Orthorhombic CsRbNa4B2O6 from first principles

CsRbNa4B2O6 was derived from CsNa2BO3 (Pmmn) by replacing 50% of the Cs by Rb in an ordered pattern.

The geometry is from PBE (VASP, 520 eV cutoff) under symmetry constraints. Single-point runs followed with the hybrid HSEsol (VASP). Values from the machine-learned potential MACE-MPA-0 follow a separate relaxation.

Computing times, on virtual CPUs of a shared server
Method | k-points | Work | Runs | Total CPU time
PBE (VASP) | 4×4×5 | 3 cells of 14 atoms, relaxed, some with phonons, elastic constants and permittivity | 109 | 8.9 h
r2SCAN (VASP) | 4×4×5 | 3 cells of 14 atoms, fixed geometry | 10 | 39 min
HSEsol (VASP) | 3×2×3 | 3 cells of 14 atoms, fixed geometry | 3 | 82 min
MACE-MPA-0 | n/a | 3 cells of 14 atoms, relaxed, some with phonons and elastic constants | 65 | 0.7 min
This crystal was computed as one of a series. A total includes any relaxation, mostly from another method's geometry, and further runs for band edges, spin states, other properties or references, whose cells and meshes can differ.

data_CsRbNa4B2O6
_symmetry_space_group_name_H-M 'Pmm2'
_symmetry_Int_Tables_number 25
_cell_length_a 5.801
_cell_length_b 6.265
_cell_length_c 5.657
_cell_angle_alpha 90
_cell_angle_beta 90
_cell_angle_gamma 90
loop_
_atom_site_label
_atom_site_fract_x
_atom_site_fract_y
_atom_site_fract_z
B1 0.5 0 0.7817
B2 0 0.5 0.2132
O1 0.2928 0 0.6511
O2 0.2077 0.5 0.3431
O3 0.5 0 0.0277
O4 0 0.5 0.9671
Na1 0.5 0.2316 0.3635
Na2 0 0.2692 0.6376
Rb1 0.5 0.5 0.8941
Cs1 0 0 0.1256

Property | Method and value
Band gap (eV) | PBE gives 3.05, HSEsol gives 4.60
Formation energy (eV/atom) | PBE gives −1.957, MACE-MPA-0 gives −2.066
Volume per atom (Å³) | PBE gives 14.68, MACE-MPA-0 gives 14.73
Mean static permittivity | PBE gives 7.8
Bulk modulus (GPa) | PBE gives 46, MACE-MPA-0 gives 43
Harmonic-mean electron mass (m_e) | PBE gives 0.442

In PBE the gap is indirect; the valence edge is mainly O p. Local-orbital PBE in the program CP2K has no result, as it failed a test of convergence.

At 0 K, PBE finds no imaginary vibration at the zone centre.